Relaxed structures: TiMoSe2Te2

In TiMoSe2Te2, one Te atom in 8 (next to 3 Ti) was replaced by As, Br or Bi. All runs used one cell of 24 atoms, in which the atoms and the lattice relaxed.

As substituting for Te (next to 3 Ti) in TiMoSe2Te2 (P3m1), 1 in 8, relaxed in rev-vdW-DF2 (VASP):
{"group": "P3m1", "cell": {"a": 6.933, "c": 13.33}, "sites": [["As", "1a", 0, 0, 0.6263], ["Mo", "1a", 0, 0, 0.2561], ["Mo", "3d", 0.5002, 0.0004, 0.2568], ["Se", "1a", 0, 0, 0.8798], ["Se", "1b", "1/3", "2/3", 0.376], ["Se", "3d", 0.0001, 0.5001, 0.8738], ["Se", "3d", 0.3319, 0.1659, 0.3765], ["Te", "1b", "1/3", "2/3", 0.1173], ["Te", "3d", 0.3339, 0.1669, 0.117], ["Te", "3d", 0.5002, 0.0003, 0.6123], ["Ti", "1b", "1/3", "2/3", 0.7576], ["Ti", "3d", 0.3263, 0.1632, 0.7592]]}

Br substituting for Te (next to 3 Ti) in TiMoSe2Te2 (P3m1), 1 in 8, relaxed in rev-vdW-DF2 (VASP):
{"group": "P3m1", "cell": {"a": 6.96, "c": 13.389}, "sites": [["Br", "1a", 0, 0, 0.63], ["Mo", "1a", 0, 0, 0.2552], ["Mo", "3d", 0.5001, 0.0002, 0.2555], ["Se", "1a", 0, 0, 0.8739], ["Se", "1b", "1/3", "2/3", 0.3745], ["Se", "3d", 0.3329, 0.1664, 0.3748], ["Se", "3d", 0.5012, 0.0024, 0.8748], ["Te", "1b", "1/3", "2/3", 0.1172], ["Te", "3d", 0.3334, 0.1667, 0.1171], ["Te", "3d", 0.5001, 0.0003, 0.6152], ["Ti", "1b", "1/3", "2/3", 0.7623], ["Ti", "3d", 0.3357, 0.1679, 0.7583]]}

Bi substituting for Te (next to 3 Ti) in TiMoSe2Te2 (P3m1), 1 in 8, relaxed in rev-vdW-DF2 (VASP):
{"group": "P3m1", "cell": {"a": 6.917, "c": 13.609}, "sites": [["Bi", "1a", 0, 0, 0.597], ["Mo", "1a", 0, 0, 0.2533], ["Mo", "3d", 0.0006, 0.5003, 0.253], ["Se", "1a", 0, 0, 0.8769], ["Se", "1b", "1/3", "2/3", 0.3716], ["Se", "3d", 0.0009, 0.5004, 0.8798], ["Se", "3d", 0.3337, 0.1669, 0.371], ["Te", "1b", "1/3", "2/3", 0.1163], ["Te", "3d", 0.0021, 0.5011, 0.6195], ["Te", "3d", 0.333, 0.1665, 0.1165], ["Ti", "1b", "1/3", "2/3", 0.7621], ["Ti", "3d", 0.3379, 0.169, 0.7677]]}

Bi substituting for Te (next to 3 Ti) in TiMoSe2Te2 (P3m1), 1 in 8, relaxed in r2SCAN+rVV10 (VASP):
{"group": "P3m1", "cell": {"a": 6.957, "c": 13.721}, "sites": [["Bi", "1a", 0, 0, 0.6002], ["Mo", "1a", 0, 0, 0.2536], ["Mo", "3d", 0.0004, 0.5002, 0.2533], ["Se", "1a", 0, 0, 0.8739], ["Se", "1b", "1/3", "2/3", 0.3694], ["Se", "3d", 0.0012, 0.5006, 0.8766], ["Se", "3d", 0.3338, 0.1669, 0.369], ["Te", "1b", "1/3", "2/3", 0.1195], ["Te", "3d", 0.0021, 0.501, 0.6218], ["Te", "3d", 0.333, 0.1665, 0.1196], ["Ti", "1b", "1/3", "2/3", 0.7602], ["Ti", "3d", 0.3379, 0.169, 0.7675]]}
